Crystal record: K4AgCl5 (R-3m)

K4AgCl5 was built from Na4AgCl5 (R-3m) by replacing Na by K.

We optimised the atoms and lattice with plane-wave r2SCAN, keeping the symmetry. For comparison we relaxed it with the hybrid HSE06, PBEsol and the machine-learned potential SevenNet-l3i5.

Computing times, on virtual CPUs of a shared AMD EPYC server
Method | k-points | One run
r2SCAN | 7×7×7 | 97 s on 1 CPU
PBEsol | 7×7×7 | 48 s on 1 CPU
r2SCAN+D3(BJ)-ATM | 7×7×7 | 69 s on 1 CPU
PBEsol0 | 4×4×4 | 54 s on 2 CPUs
HSE06 | 4×4×4 | 61 s on 2 CPUs
SevenNet-l3i5 | n/a | under 1 s on 1 CPU
One run is the wall time to compute the 10-atom cell from scratch, at fixed geometry with those k-points, plus any analysis of its bands, orbitals and charges, which differs between methods. Semilocal runs correct the energies, forces and stresses of PBEsol0 and HSE06 for a coarse k-mesh, and a single run's time leaves them out.

A machine-learned potential finds that this structure, once disturbed, distorts and gains at least 15 meV per atom. The HSE06 k-mesh is coarse, which can put its gap about 0.05 eV off.

The crystal is trigonal (R-3m). Its primitive cell in fractional coordinates:
a, b, c = 4.339, 4.339, 17.74 Å; α, β, γ = 97.02°, 97.02°, 60°
K 0.202 0.202 0.6061
K 0.798 0.798 0.3939
K 0.3939 0.3939 0.1817
K 0.6061 0.6061 0.8183
Cl 0.5 0.5 0.5
Cl 0.0959 0.0959 0.2878
Cl 0.9041 0.9041 0.7122
Cl 0.3075 0.3075 0.9226
Cl 0.6925 0.6925 0.0774
Ag 0 0 0

K has 6 Cl at 3.10 to 3.12 Å; Ag has 6 Cl at 2.85 Å.

At 0 K, r2SCAN finds no imaginary vibration at the zone centre, though HSE06 finds almost no stiffness against one strain.

Property | r2SCAN | HSE06 | PBEsol | SevenNet-l3i5
Band gap (eV) | 3.47 | 4.45 | 2.81 | n/a
Formation energy (eV/atom) | −1.903 | −1.774 | −1.670 | −1.687
Volume per atom (Å³) | 28.63 | 29.41 | 27.72 | 29.86
Mean static permittivity | 5.9 | n/a | 6.5 | n/a
Bulk modulus (GPa) | n/a | n/a | 24 | n/a
Harmonic-mean electron mass (m_e) | 0.654 | 0.623 | 0.599 | n/a
Harmonic-mean hole mass (m_e) | 2.49 | n/a | 2.12 | n/a

In r2SCAN the gap is direct; the valence edge is mainly Ag d and Cl p.